Crystal record: K2MgCdBi2 (P-4m2)

This crystal was derived from K2MgCdAs2 (P-4m2) by replacing As by Bi.

The geometry is from r2SCAN (VASP, 450 eV cutoff) under symmetry constraints. Single-point runs followed with G0W0@r2SCAN (VASP). Values from PBEsol (VASP) and the machine-learned potential PET-OMAD-S follow a separate relaxation.

Computing times, on virtual CPUs of a shared Intel Xeon server
Method | k-points | One run
r2SCAN (VASP) | 5×5×3 | not given
PBEsol (VASP) | 5×5×3 | not given
MS2 (GPAW) | 5×5×3 | 2.3 min on 2 CPUs
rMGGAC (VASP) | 5×5×3 | not given
r2SCANh (VASP) | 3×3×2 | not given
HSE06 (VASP) | 3×3×2 | not given
G0W0@r2SCAN (VASP) | 3×3×2 | not given
PET-OMAD-S | n/a | under 1 s on 1 CPU
One run is the wall time to compute the 6-atom cell from scratch, at fixed geometry with those k-points, plus any analysis of its bands, orbitals and charges, which differs between methods.

The G0W0@r2SCAN gap is rough, as its basis and k-mesh aren't fully converged. Spin-orbit coupling is left out of the properties listed below, though the crystal holds Bi.

The crystal is tetragonal (P-4m2). Its primitive cell in extended XYZ format, in Å:
6
Lattice="4.8946 0 0 0 4.8946 0 0 0 8.4297" pbc="T T T"
Mg 0 0 0
K 0 2.447 2.894
K 2.447 0 5.536
Bi 0 2.447 6.656
Bi 2.447 0 1.774
Cd 2.447 2.447 0

Property | r2SCAN | G0W0@r2SCAN | PBEsol | PET-OMAD-S
Band gap (eV) | 0.33 | 0.55 | 0.00 | n/a
Formation energy (eV/atom) | −0.530 | n/a | −0.412 | −0.422
Volume per atom (Å³) | 33.66 | n/a | 32.89 | 32.73
Bulk modulus (GPa) | n/a | n/a | 21 | 20
Harmonic-mean electron mass (m_e) | 0.056 | n/a | n/a | n/a
Shear modulus (GPa) | n/a | n/a | 12 | 12
Debye temperature from elasticity (K) | n/a | n/a | 156 | 155
Highest TO phonon at Γ (cm⁻¹) | 223 | n/a | 221 | 217

In r2SCAN the gap is direct; the valence edge is mainly Bi p; the conduction edge is mainly Cd s and Bi s. rMGGAC in the program VASP disagrees on the band gap, giving 0.84 eV.

At 0 K, r2SCAN finds no imaginary vibration at the zone centre.